Relaxed structures: Sr2MgIn2

In Sr2MgIn2, one In atom in 12 was replaced by Zn or Sn. All runs used one cell of 30 atoms, in which the atoms and the lattice relaxed.

Sr2MgIn2 (P4/mbm), relaxed in HSE06:
{"group": "P4/mbm", "cell": {"a": 8.017, "c": 5.252}, "sites": [["In", "4h", 0.1325, 0.3675, 0.5], ["Mg", "2b", 0, 0, 0.5], ["Sr", "4g", 0.1695, 0.6695, 0]]}

Zn substituting for In in Sr2MgIn2 (P4/mbm), 1 in 12, relaxed in r2SCAN:
{"group": "Amm2", "cell": {"a": 15.582, "b": 11.327, "c": 11.268}, "sites": [["In", "2a", 0, 0, 0.1234], ["In", "4c", 0.3308, 0, 0.8663], ["In", "4c", 0.3339, 0, 0.1324], ["In", "4d", 0, 0.1324, 0.4953], ["In", "8f", 0.3328, 0.1313, 0.5016], ["Mg", "4d", 0, 0.2486, 0.7497], ["Mg", "8f", 0.3303, 0.2498, 0.2503], ["Sr", "2b", 0.5, 0, 0.3307], ["Sr", "2b", 0.5, 0, 0.6707], ["Sr", "4c", 0.1606, 0, 0.6717], ["Sr", "4c", 0.1657, 0, 0.3277], ["Sr", "4e", 0.5, 0.1692, 0.0002], ["Sr", "8f", 0.1662, 0.1708, 0.0005], ["Zn", "2a", 0, 0, 0.8788]]}

Zn substituting for In in Sr2MgIn2 (P4/mbm), 1 in 12, relaxed in PBEsol:
{"group": "Amm2", "cell": {"a": 15.233, "b": 11.239, "c": 11.187}, "sites": [["In", "2a", 0, 0, 0.1252], ["In", "4c", 0.3306, 0, 0.866], ["In", "4c", 0.3341, 0, 0.1319], ["In", "4d", 0, 0.1324, 0.495], ["In", "8f", 0.3325, 0.1316, 0.5019], ["Mg", "4d", 0, 0.2476, 0.7498], ["Mg", "8f", 0.3308, 0.2499, 0.2506], ["Sr", "2b", 0.5, 0, 0.3312], ["Sr", "2b", 0.5, 0, 0.6709], ["Sr", "4c", 0.1606, 0, 0.6715], ["Sr", "4c", 0.1663, 0, 0.3282], ["Sr", "4e", 0.5, 0.1697, 0.9998], ["Sr", "8f", 0.1658, 0.1704, 0.0002], ["Zn", "2a", 0, 0, 0.8774]]}

Zn substituting for In in Sr2MgIn2 (P4/mbm), 1 in 12, relaxed in HSE06:
{"group": "Amm2", "cell": {"a": 15.711, "b": 11.365, "c": 11.277}, "sites": [["In", "2a", 0, 0, 0.125], ["In", "4c", 0.3305, 0, 0.8654], ["In", "4c", 0.3339, 0, 0.1332], ["In", "4d", 0, 0.1327, 0.4941], ["In", "8f", 0.333, 0.1314, 0.5018], ["Mg", "4d", 0, 0.25, 0.7483], ["Mg", "8f", 0.3308, 0.2495, 0.2505], ["Sr", "2b", 0.5, 0, 0.3307], ["Sr", "2b", 0.5, 0, 0.6706], ["Sr", "4c", 0.1607, 0, 0.6703], ["Sr", "4c", 0.166, 0, 0.3279], ["Sr", "4e", 0.5, 0.1688, 0.0007], ["Sr", "8f", 0.1668, 0.1707, 0.0013], ["Zn", "2a", 0, 0, 0.8792]]}

Sn substituting for In in Sr2MgIn2 (P4/mbm), 1 in 12, relaxed in r2SCAN:
{"group": "Amm2", "cell": {"a": 15.558, "b": 11.336, "c": 11.342}, "sites": [["In", "2a", 0, 0, 0.1349], ["In", "4c", 0.3326, 0, 0.8673], ["In", "4c", 0.3336, 0, 0.1311], ["In", "4d", 0, 0.1313, 0.4984], ["In", "8f", 0.3325, 0.1321, 0.501], ["Mg", "4d", 0, 0.2492, 0.7507], ["Mg", "8f", 0.3326, 0.2495, 0.7502], ["Sn", "2a", 0, 0, 0.8683], ["Sr", "2b", 0.5, 0, 0.3309], ["Sr", "2b", 0.5, 0, 0.6701], ["Sr", "4c", 0.1642, 0, 0.6709], ["Sr", "4c", 0.1672, 0, 0.3306], ["Sr", "4e", 0.5, 0.1701, 0.9996], ["Sr", "8f", 0.1647, 0.1688, 0.9985]]}

Sn substituting for In in Sr2MgIn2 (P4/mbm), 1 in 12, relaxed in PBEsol:
{"group": "Amm2", "cell": {"a": 15.331, "b": 11.207, "c": 11.216}, "sites": [["In", "2a", 0, 0, 0.1351], ["In", "4c", 0.3329, 0, 0.8672], ["In", "4c", 0.3335, 0, 0.1314], ["In", "4d", 0, 0.1316, 0.4988], ["In", "8f", 0.3326, 0.1324, 0.5009], ["Mg", "4d", 0, 0.2494, 0.7503], ["Mg", "8f", 0.3328, 0.2497, 0.7502], ["Sn", "2a", 0, 0, 0.8682], ["Sr", "2b", 0.5, 0, 0.3306], ["Sr", "2b", 0.5, 0, 0.6701], ["Sr", "4c", 0.1647, 0, 0.671], ["Sr", "4c", 0.1673, 0, 0.3305], ["Sr", "4e", 0.5, 0.1703, 0.9998], ["Sr", "8f", 0.1651, 0.169, 0.9984]]}

Sn substituting for In in Sr2MgIn2 (P4/mbm), 1 in 12, relaxed in HSE06:
{"group": "Amm2", "cell": {"a": 15.677, "b": 11.345, "c": 11.354}, "sites": [["In", "2a", 0, 0, 0.1353], ["In", "4c", 0.3323, 0, 0.8667], ["In", "4c", 0.3337, 0, 0.1314], ["In", "4d", 0, 0.1316, 0.4978], ["In", "8f", 0.3323, 0.1327, 0.5013], ["Mg", "4d", 0, 0.2489, 0.7508], ["Mg", "8f", 0.3324, 0.2496, 0.7503], ["Sn", "2a", 0, 0, 0.8681], ["Sr", "2b", 0.5, 0, 0.3315], ["Sr", "2b", 0.5, 0, 0.6699], ["Sr", "4c", 0.1636, 0, 0.6706], ["Sr", "4c", 0.1672, 0, 0.3308], ["Sr", "4e", 0.5, 0.1698, 0.9997], ["Sr", "8f", 0.1644, 0.1684, 0.9984]]}
